ScCd2 (I41/amd)

This crystal was modelled from ScZn2 (I41/amd; itself made from ScSn2 by substitution) by replacing Zn by Cd.

How was it computed?
We optimised the atoms and lattice with plane-wave PBE in VASP, keeping the symmetry. For comparison we relaxed it with the machine-learned potential PET-OMat-S.

Computing times, on virtual CPUs of a shared server
Method | k-points | One run
PBE (VASP) | 7×7×7 | 4.2 min on 4 CPUs
PET-OMat-S | n/a | under 1 s on 1 CPU
One run is the wall time to compute the 12-atom cell from scratch, at fixed geometry with those k-points, plus any analysis of its bands, orbitals and charges, which differs between methods.

The density of states is a broadened average over interpolated bands, and can be 20% or more from the value at the Fermi level itself.

Where are the atoms?
The crystal is tetragonal (I41/amd). Its primitive cell in fractional coordinates:
a, b, c = 4.484, 4.484, 13.545 Å; α, β, γ = 99.53°, 80.47°, 90°
Sc 0.0806 0.4194 0.8388
Sc 0.3306 0.6694 0.3388
Sc 0.6694 0.3306 0.6612
Sc 0.4194 0.0806 0.1612
Cd 0.9175 0.5825 0.1651
Cd 0.1675 0.8325 0.6651
Cd 0.8325 0.1675 0.3349
Cd 0.5825 0.9175 0.8349
Cd 0.25 0.25 0.5
Cd 0.5 0.5 0
Cd 0 0 0
Cd 0.75 0.75 0.5

What does the calculation predict?
Property | Method and value
Formation energy (eV/atom) | PBE gives −0.181, PET-OMat-S gives −0.192
Volume per atom (Å³) | PBE gives 22.06, PET-OMat-S gives 22.01
Bulk modulus (GPa) | PET-OMat-S gives 58
Density of states within 0.4 eV of E_F (states/eV per atom) | PBE gives 0.84

It has no band gap in PBE.

What is known of its stability?
At 0 K, PET-OMat-S finds no imaginary vibration in a supercell of 48 atoms.